Computed properties of WHf2SiO8 (Imm2)

WHf2SiO8 was derived from SnGe2SiO8 (Imm2; itself made from SiO2 by substitution) by replacing Ge by Hf, then replacing Sn by W.

The geometry is from PBEsol (VASP, 520 eV cutoff) under symmetry constraints. Values from the machine-learned potential PET-OMat-S follow a separate relaxation.

Computing times, on virtual CPUs of a shared server
Method | k-points | One run
PBEsol (VASP) | 7×7×7 | 4.2 min on 1 CPU
PET-OMat-S | n/a | under 1 s on 1 CPU
One run is the wall time to compute the 12-atom cell from scratch, at fixed geometry with those k-points, plus any analysis of its bands, orbitals and charges, which differs between methods.

The density of states is a broadened average over interpolated bands, and can be 20% or more from the value at the Fermi level itself.

The crystal is orthorhombic (Imm2). Its primitive cell in fractional coordinates:
a, b, c = 5.534, 5.534, 5.534 Å; α, β, γ = 108.48°, 105.84°, 114.2°
O 0.9718 0.6603 0.6885
O 0.4828 0.2532 0.2296
O 0.9718 0.2832 0.3115
O 0.0236 0.2532 0.7704
O 0.5268 0.2231 0.6963
O 0.9373 0.7405 0.1968
O 0.5268 0.8306 0.3037
O 0.5437 0.7405 0.8032
Si 0.76 0.26 0.5
Hf 0.0177 0.0177 0
Hf 0.2462 0.7462 0.5
W 0.4915 0.4915 0

Property | PBEsol | PET-OMat-S
Formation energy (eV/atom) | −2.847 | n/a
Volume per atom (Å³) | 10.81 | 11.36
Density of states within 0.4 eV of E_F (states/eV per atom) | 0.35 | n/a

It has no band gap in PBEsol, and the states at the Fermi level are mainly W d and O p.

At 0 K, PET-OMat-S finds it unstable, with imaginary vibration at the zone centre (down to 226i cm⁻¹).